Relaxed structures: Na3AlF6

In Na3AlF6, every Al atom was replaced by Sc, Ga or In. Each began in the structure of Na3AlF6, and the atoms and the lattice relaxed within its symmetry.

Na3AlF6 (Fm-3m), unstable to distortion according to a learned potential, relaxed in r2SCAN (VASP) (doubtful):
{"group": "Fm-3m", "cell": {"a": 7.846}, "sites": [["Al", "4a", 0, 0, 0], ["F", "24e", 0, 0, 0.2286], ["Na", "4b", 0, 0, 0.5], ["Na", "8c", 0.25, 0.25, 0.25]]}

Na3AlF6 (Fm-3m), unstable to distortion according to a learned potential, relaxed in PBEsol (Quantum ESPRESSO):
{"group": "Fm-3m", "cell": {"a": 7.942}, "sites": [["Al", "4a", 0, 0, 0], ["F", "24e", 0, 0, 0.2274], ["Na", "4b", 0, 0, 0.5], ["Na", "8c", 0.25, 0.25, 0.25]]}

Na3GaF6 (Fm-3m), unstable to distortion according to a learned potential, relaxed in PBEsol (Quantum ESPRESSO):
{"group": "Fm-3m", "cell": {"a": 8.107}, "sites": [["F", "24e", 0, 0, 0.233], ["Ga", "4a", 0, 0, 0], ["Na", "4b", 0, 0, 0.5], ["Na", "8c", 0.25, 0.25, 0.25]]}

Na3ScF6 (Fm-3m), held on the lattice of Na3AlF6, relaxed in r2SCAN (VASP) (doubtful):
{"group": "Fm-3m", "cell": {"a": 7.847}, "sites": [["F", "24e", 0, 0, 0.247], ["Na", "4b", 0, 0, 0.5], ["Na", "8c", 0.25, 0.25, 0.25], ["Sc", "4a", 0, 0, 0]]}

Na3ScF6 (Fm-3m), held on the lattice of Na3AlF6, relaxed in PBEsol (Quantum ESPRESSO):
{"group": "Fm-3m", "cell": {"a": 7.942}, "sites": [["F", "24e", 0, 0, 0.2443], ["Na", "4b", 0, 0, 0.5], ["Na", "8c", 0.25, 0.25, 0.25], ["Sc", "4a", 0, 0, 0]]}
